Relaxed structures: Li2MnNiO4

One point defect at a time was put into Li2MnNiO4: Ni-on-Li antisite (site 1 of 2); Ni-on-Mn antisite. The perfect cell has 32 atoms. Its lattice was held, and the atoms relaxed.

Li2MnNiO4 (I-4m2), spin-polarized, relaxed in PBE (VASP):
{"group": "I-4m2", "cell": {"a": 4.056, "c": 8.31}, "sites": [["Li", "2b", 0, 0, 0.5], ["Li", "2d", 0, 0.5, 0.75], ["Mn", "2c", 0, 0.5, 0.25], ["Ni", "2a", 0, 0, 0], ["O", "4e", 0, 0, 0.2341], ["O", "4f", 0, 0.5, 0.0208]]}

A neutral Ni-on-Mn antisite in Li2MnNiO4 (I-4m2), 32-atom cell, spin-polarized, relaxed in PBE (VASP):
{"group": "I-42m", "cell": {"a": 5.736, "c": 16.62}, "sites": [["Li", "4c", 0, 0.5, 0], ["Li", "4e", 0, 0, 0.2542], ["Li", "8i", 0.2462, 0.2462, 0.6217], ["Mn", "2a", 0, 0, 0], ["Mn", "4d", 0, 0.5, 0.25], ["Ni", "2b", 0, 0, 0.5], ["Ni", "8i", 0.2499, 0.2499, 0.3748], ["O", "4e", 0, 0, 0.1146], ["O", "4e", 0, 0, 0.3818], ["O", "8h", 0, 0.5, 0.1357], ["O", "8i", 0.2416, 0.2416, 0.9901], ["O", "8i", 0.2499, 0.2499, 0.7589]]}
